Relaxed structures: MgIrZn

One point defect at a time was put into MgIrZn: Zn-on-Mg antisite; Ir-on-Mg antisite; Mg-on-Zn antisite. The perfect cell has 36 atoms. Its lattice was held, and the atoms relaxed.

MgIrZn (C2/m), relaxed in r2SCAN:
{"group": "C2/m", "cell": {"a": 8.855, "b": 4.907, "c": 5.528, "beta": 128.63}, "sites": [["Ir", "2a", 0, 0, 0], ["Ir", "2c", 0, 0, 0.5], ["Mg", "4i", 0.1379, 0.5, 0.8875], ["Zn", "4f", 0.25, 0.25, 0.5]]}

MgIrZn (C2/m), relaxed in PBEsol:
{"group": "C2/m", "cell": {"a": 8.831, "b": 4.908, "c": 5.479, "beta": 128.35}, "sites": [["Ir", "2a", 0, 0, 0], ["Ir", "2c", 0, 0, 0.5], ["Mg", "4i", 0.1368, 0.5, 0.8865], ["Zn", "4f", 0.25, 0.25, 0.5]]}

A neutral Zn-on-Mg antisite in MgIrZn (C2/m), 36-atom cell, relaxed in r2SCAN:
36
Lattice="7.3607 2.7639 3.4589 7.3607 -2.7639 -3.4589 0 5.5278 -6.9179" pbc="T T T"
Mg 7.407 4.148 -7.903
Ir 9.814 2.777 -6.958
Ir 4.909 2.755 -6.924
Ir 0.022 5.531 -6.907
Ir 4.885 5.531 -6.907
Mg 7.369 1.385 -5.967
Zn 1.225 4.118 -5.189
Zn 3.682 4.118 -5.189
Zn 6.135 4.147 -5.204
Zn 8.59 4.144 -5.203
Zn 11.039 4.144 -5.203
Zn 13.494 4.147 -5.204
Mg 4.917 1.374 -4.404
Mg 9.814 1.37 -4.409
Mg 4.861 6.912 -4.444
Mg 9.814 6.917 -4.412
Ir 7.356 2.769 -3.463
Ir 12.273 2.769 -3.463
Ir 7.359 5.519 -3.465
Ir 7.378 0.001 -3.447
Ir 2.454 2.758 -3.449
Mg 4.914 -1.38 -2.495
Zn 9.814 -1.381 -2.464
Mg 4.899 4.149 -2.508
Mg 9.814 4.149 -2.505
Zn 1.239 1.384 -1.704
Zn 3.668 1.384 -1.704
Zn 6.129 1.381 -1.72
Zn 8.585 1.409 -1.727
Zn 11.043 1.409 -1.727
Zn 13.5 1.381 -1.72
Mg 7.351 4.138 -0.945
Ir 9.814 -0.011 -0.037
Ir 4.89 2.765 0.012
Ir 9.814 2.768 0.012
Mg 7.354 1.384 0.964

A neutral Zn-on-Mg antisite in MgIrZn (C2/m), 36-atom cell, relaxed in PBEsol:
36
Lattice="7.3623 2.7394 3.463 7.3623 -2.7394 -3.463 0 5.4788 -6.9259" pbc="T T T"
Mg 7.404 4.112 -7.902
Ir 9.816 2.753 -6.968
Ir 4.911 2.731 -6.932
Ir 0.024 5.484 -6.915
Ir 4.884 5.484 -6.915
Mg 7.371 1.372 -5.981
Zn 1.226 4.083 -5.195
Zn 3.682 4.083 -5.195
Zn 6.136 4.111 -5.21
Zn 8.592 4.107 -5.209
Zn 11.041 4.107 -5.209
Zn 13.496 4.111 -5.21
Mg 4.918 1.363 -4.402
Mg 9.816 1.352 -4.404
Mg 4.866 6.851 -4.439
Mg 9.816 6.863 -4.406
Ir 2.454 2.734 -3.455
Ir 7.357 2.744 -3.466
Ir 12.276 2.744 -3.466
Ir 7.36 5.471 -3.469
Ir 7.381 -0.001 -3.45
Mg 4.913 -1.368 -2.506
Zn 9.816 -1.369 -2.474
Mg 4.9 4.112 -2.518
Mg 9.816 4.112 -2.517
Zn 1.239 1.372 -1.708
Zn 3.669 1.372 -1.708
Zn 6.13 1.368 -1.723
Zn 8.587 1.395 -1.729
Zn 11.045 1.395 -1.729
Zn 13.503 1.368 -1.723
Mg 7.353 4.103 -0.939
Ir 9.816 -0.012 -0.038
Ir 4.889 2.739 0.013
Ir 9.816 2.743 0.011
Mg 7.358 1.371 0.957

A neutral Ir-on-Mg antisite in MgIrZn (C2/m), 36-atom cell, relaxed in r2SCAN:
36
Lattice="7.3607 2.7639 3.4589 7.3607 -2.7639 -3.4589 0 5.5278 -6.9179" pbc="T T T"
Mg 7.59 4.157 -7.948
Ir 4.916 2.79 -6.91
Ir 9.814 2.762 -6.871
Ir 4.886 5.5 -6.909
Ir 9.814 5.555 -6.858
Mg 7.355 1.39 -5.962
Zn 8.591 4.147 -5.155
Zn 11.038 4.147 -5.155
Zn 1.232 4.174 -5.166
Zn 3.675 4.174 -5.166
Zn 6.148 4.159 -5.186
Zn 13.481 4.159 -5.186
Mg 4.678 6.921 -4.489
Mg 9.814 1.283 -4.378
Mg 4.891 1.375 -4.403
Mg 9.814 7 -4.391
Ir 7.381 0.022 -3.452
Ir 7.348 2.747 -3.451
Ir 12.28 2.747 -3.451
Ir 2.454 2.755 -3.483
Ir 7.352 5.554 -3.451
Ir 7.382 8.264 -3.45
Ir 9.814 -1.416 -2.819
Mg 4.982 -1.39 -2.489
Mg 4.913 4.154 -2.503
Mg 9.814 4.156 -2.507
Zn 1.25 1.382 -1.709
Zn 3.657 1.382 -1.709
Zn 6.112 1.367 -1.713
Zn 8.589 1.357 -1.711
Zn 11.04 1.357 -1.711
Zn 13.517 1.367 -1.713
Mg 7.377 4.139 -0.944
Ir 4.887 2.786 0.007
Ir 9.814 2.762 -0.02
Mg 7.285 1.374 0.97

A neutral Ir-on-Mg antisite in MgIrZn (C2/m), 36-atom cell, relaxed in PBEsol:
36
Lattice="7.3623 2.7394 3.463 7.3623 -2.7394 -3.463 0 5.4788 -6.9259" pbc="T T T"
Mg 7.526 4.117 -7.937
Ir 4.919 2.757 -6.924
Ir 9.816 2.762 -6.924
Ir 0.031 5.459 -6.912
Ir 4.877 5.459 -6.912
Ir 9.816 5.479 -6.906
Mg 7.365 1.375 -5.977
Zn 1.232 4.125 -5.178
Zn 3.676 4.125 -5.178
Zn 6.147 4.12 -5.199
Zn 8.594 4.106 -5.17
Zn 11.039 4.106 -5.17
Zn 13.486 4.12 -5.199
Mg 4.744 6.856 -4.474
Mg 9.816 1.288 -4.381
Mg 4.899 1.365 -4.397
Mg 9.816 6.923 -4.392
Ir 2.454 2.729 -3.482
Ir 7.35 2.728 -3.455
Ir 12.283 2.728 -3.455
Ir 7.352 5.497 -3.461
Ir 7.389 0.017 -3.447
Ir 9.816 -1.39 -2.765
Mg 4.958 -1.373 -2.505
Mg 4.906 4.114 -2.514
Mg 9.816 4.115 -2.516
Zn 1.257 1.373 -1.698
Zn 3.652 1.373 -1.698
Zn 6.112 1.357 -1.714
Zn 8.591 1.353 -1.716
Zn 11.042 1.353 -1.716
Zn 13.521 1.357 -1.714
Mg 7.372 4.104 -0.934
Ir 9.816 2.739 -0.012
Ir 4.881 2.756 0.016
Mg 7.312 1.366 0.958

A neutral Mg-on-Zn antisite in MgIrZn (C2/m), 36-atom cell, relaxed in r2SCAN:
36
Lattice="7.3607 2.7639 3.4589 7.3607 -2.7639 -3.4589 0 5.5278 -6.9179" pbc="T T T"
Mg 7.356 4.157 -7.88
Ir 4.907 2.764 -6.918
Ir 9.858 2.751 -6.878
Ir 4.921 5.514 -6.917
Mg 7.358 1.386 -5.921
Mg 1.227 4.146 -5.188
Zn 3.733 4.147 -5.152
Zn 6.156 4.111 -5.205
Zn 8.588 4.146 -5.188
Zn 13.442 4.145 -5.224
Zn 11.019 4.181 -5.171
Mg 9.817 6.906 -4.456
Mg 4.902 1.381 -4.396
Mg 9.825 1.382 -4.386
Mg 4.89 6.908 -4.43
Ir 7.362 -0.006 -3.454
Ir 12.254 2.778 -3.46
Ir 7.317 5.541 -3.499
Ir 2.504 2.777 -3.412
Ir 7.37 2.773 -3.446
Mg 4.913 -1.381 -2.521
Mg 9.814 -1.368 -2.509
Mg 4.924 4.148 -2.488
Mg 9.819 4.135 -2.497
Zn 3.685 1.348 -1.712
Zn 1.227 1.382 -1.729
Zn 6.136 1.383 -1.728
Zn 8.588 1.382 -1.729
Zn 11.039 1.38 -1.731
Zn 13.49 1.416 -1.747
Mg 7.361 4.132 -0.949
Ir 9.805 -0.009 -0.013
Ir 4.907 2.764 0
Ir 9.813 2.77 -0.004
Mg 7.35 1.382 0.927
Ir 7.31 2.751 3.412

A neutral Mg-on-Zn antisite in MgIrZn (C2/m), 36-atom cell, relaxed in PBEsol:
36
Lattice="7.3623 2.7394 3.463 7.3623 -2.7394 -3.463 0 5.4788 -6.9259" pbc="T T T"
Mg 7.356 4.124 -7.882
Ir 4.908 2.739 -6.926
Ir 9.862 2.726 -6.883
Ir 4.921 5.466 -6.924
Mg 7.36 1.372 -5.934
Mg 1.227 4.109 -5.194
Zn 3.734 4.11 -5.157
Zn 6.158 4.074 -5.213
Zn 8.589 4.109 -5.194
Zn 11.021 4.144 -5.176
Zn 13.445 4.109 -5.232
Mg 9.819 6.846 -4.455
Mg 4.904 1.369 -4.395
Mg 9.828 1.37 -4.384
Mg 4.89 6.847 -4.427
Ir 7.364 -0.006 -3.458
Ir 7.371 2.748 -3.45
Ir 12.258 2.753 -3.465
Ir 7.317 5.493 -3.506
Ir 2.506 2.753 -3.414
Mg 4.912 -1.369 -2.531
Mg 9.817 -1.352 -2.52
Mg 4.926 4.111 -2.499
Mg 9.822 4.094 -2.507
Zn 3.685 1.335 -1.713
Zn 1.227 1.37 -1.731
Zn 6.137 1.371 -1.731
Zn 8.589 1.37 -1.731
Zn 11.042 1.369 -1.732
Zn 13.494 1.404 -1.75
Mg 7.362 4.091 -0.943
Ir 9.807 -0.009 -0.013
Ir 4.908 2.739 0
Ir 9.814 2.746 -0.005
Mg 7.351 1.37 0.921
Ir 7.31 2.726 3.414
